Relaxed structures: W

The amount of La in W was varied, by putting it in place of one W atom (12-fold site) in cells of 32, 16 and 8 atoms. In each cell the atoms and the lattice relaxed.

W (Pm-3n), relaxed in WC (GPAW):
{"group": "Pm-3n", "cell": {"a": 5.042}, "sites": [["W", "2a", 0, 0, 0], ["W", "6c", 0, 0.5, 0.25]]}

La substituting for W (12-fold site) in W (Pm-3n), 3.12% La, relaxed in r2SCAN (our DFT code):
{"group": "Im-3", "cell": {"a": 10.177}, "sites": [["La", "2a", 0, 0, 0], ["W", "6b", 0, 0, 0.5], ["W", "8c", 0.25, 0.25, 0.25], ["W", "24g", 0, 0.1272, 0.2615], ["W", "24g", 0, 0.3754, 0.251]]}

La substituting for W (12-fold site) in W (Pm-3n), 3.12% La, relaxed in PBEsol (our DFT code):
{"group": "Im-3", "cell": {"a": 10.131}, "sites": [["La", "2a", 0, 0, 0], ["W", "6b", 0, 0, 0.5], ["W", "8c", 0.25, 0.25, 0.25], ["W", "24g", 0, 0.127, 0.261], ["W", "24g", 0, 0.3754, 0.251]]}

La substituting for W (12-fold site) in W (Pm-3n), 3.12% La, relaxed in HISS (our DFT code):
{"group": "Im-3", "cell": {"a": 10.133}, "sites": [["La", "2a", 0, 0, 0], ["W", "6b", 0, 0, 0.5], ["W", "8c", 0.25, 0.25, 0.25], ["W", "24g", 0, 0.1274, 0.262], ["W", "24g", 0, 0.3754, 0.2506]]}

La substituting for W (12-fold site) in W (Pm-3n), 3.12% La, relaxed in HSE06 (our DFT code):
{"group": "Im-3", "cell": {"a": 10.156}, "sites": [["La", "2a", 0, 0, 0], ["W", "6b", 0, 0, 0.5], ["W", "8c", 0.25, 0.25, 0.25], ["W", "24g", 0, 0.1272, 0.2617], ["W", "24g", 0, 0.3754, 0.2508]]}

La substituting for W (12-fold site) in W (Pm-3n), 6.25% La, relaxed in r2SCAN (our DFT code):
{"group": "Fm-3", "cell": {"a": 10.25}, "sites": [["La", "4a", 0, 0, 0], ["W", "4b", 0, 0, 0.5], ["W", "8c", 0.25, 0.25, 0.25], ["W", "48h", 0, 0.2398, 0.3728]]}

La substituting for W (12-fold site) in W (Pm-3n), 6.25% La, relaxed in PBEsol (our DFT code):
{"group": "Fm-3", "cell": {"a": 10.198}, "sites": [["La", "4a", 0, 0, 0], ["W", "4b", 0, 0, 0.5], ["W", "8c", 0.25, 0.25, 0.25], ["W", "48h", 0, 0.2403, 0.373]]}

La substituting for W (12-fold site) in W (Pm-3n), 6.25% La, relaxed in HISS (our DFT code):
{"group": "Fm-3", "cell": {"a": 10.213}, "sites": [["La", "4a", 0, 0, 0], ["W", "4b", 0, 0, 0.5], ["W", "8c", 0.25, 0.25, 0.25], ["W", "48h", 0, 0.2394, 0.3727]]}

La substituting for W (12-fold site) in W (Pm-3n), 6.25% La, relaxed in HSE06 (our DFT code):
{"group": "Fm-3", "cell": {"a": 10.232}, "sites": [["La", "4a", 0, 0, 0], ["W", "4b", 0, 0, 0.5], ["W", "8c", 0.25, 0.25, 0.25], ["W", "48h", 0, 0.2397, 0.3727]]}

La substituting for W (12-fold site) in W (Pm-3n), 12.5% La, relaxed in r2SCAN (our DFT code):
{"group": "Pm-3", "cell": {"a": 5.192}, "sites": [["La", "1a", 0, 0, 0], ["W", "1b", 0.5, 0.5, 0.5], ["W", "6f", 0, 0.5, 0.2605]]}

La substituting for W (12-fold site) in W (Pm-3n), 12.5% La, relaxed in PBEsol (our DFT code):
{"group": "Pm-3", "cell": {"a": 5.161}, "sites": [["La", "1a", 0, 0, 0], ["W", "1b", 0.5, 0.5, 0.5], ["W", "6f", 0, 0.5, 0.2595]]}

La substituting for W (12-fold site) in W (Pm-3n), 12.5% La, relaxed in WC (GPAW):
{"group": "Pm-3", "cell": {"a": 5.174}, "sites": [["La", "1a", 0, 0, 0], ["W", "1b", 0.5, 0.5, 0.5], ["W", "6f", 0, 0.5, 0.26]]}

La substituting for W (12-fold site) in W (Pm-3n), 12.5% La, relaxed in HISS (our DFT code):
{"group": "Pm-3", "cell": {"a": 5.175}, "sites": [["La", "1a", 0, 0, 0], ["W", "1b", 0.5, 0.5, 0.5], ["W", "6f", 0, 0.5, 0.2611]]}

La substituting for W (12-fold site) in W (Pm-3n), 12.5% La, relaxed in HSE06 (our DFT code):
{"group": "Pm-3", "cell": {"a": 5.185}, "sites": [["La", "1a", 0, 0, 0], ["W", "1b", 0.5, 0.5, 0.5], ["W", "6f", 0, 0.5, 0.261]]}
